HfAlB4 (Pmmm)

This crystal was modelled from ZrAlB4 (Pmmm; itself made from ZrB2 by substitution) by replacing Zr by Hf.

How was it computed?
PBE: plane-wave DFT (VASP), gave the structure
PET-OMat-S: machine-learned potential, relaxed for itself
LDA: plane-wave DFT (Quantum ESPRESSO), relaxed for itself

Computing times, on virtual CPUs of a shared server
Method | k-points | One run
PBE (VASP) | 13×11×7 | not given
LDA (Quantum ESPRESSO) | 13×11×7 | 79 s on 2 CPUs
r2SCAN+rVV10 (VASP) | 13×11×7 | not given
PET-OMat-S | n/a | under 1 s on 1 CPU
One run is the wall time to compute the 6-atom cell from scratch, at fixed geometry with those k-points, plus any analysis of its bands, orbitals and charges, which differs between methods.

The density of states is a broadened average over interpolated bands, and can be 20% or more from the value at the Fermi level itself.

Where are the atoms?
data_HfAlB4
_symmetry_space_group_name_H-M 'Pmmm'
_symmetry_Int_Tables_number 47
_cell_length_a 3.093
_cell_length_b 3.395
_cell_length_c 5.297
_cell_angle_alpha 90
_cell_angle_beta 90
_cell_angle_gamma 90
loop_
_atom_site_label
_atom_site_fract_x
_atom_site_fract_y
_atom_site_fract_z
B1 0 0.5 0.3279
B2 0.5 0.5 0.1629
Al1 0 0 0
Hf1 0.5 0 0.5

What is known of its stability?
At 0 K, PET-OMat-S finds no imaginary vibration in a supercell of 48 atoms.

What does the calculation predict?
Method | Formation energy (eV/atom) | Volume per atom (Å³) | Bulk modulus (GPa) | Density of states at E_F (states/eV per atom)
PBE | −0.445 | 9.27 | n/a | 0.15
PET-OMat-S | −0.446 | 9.29 | 199 | n/a
LDA | −0.497 | 8.92 | n/a | 0.14

It has no band gap in PBE, and the states at the Fermi level are mainly Hf d and B p.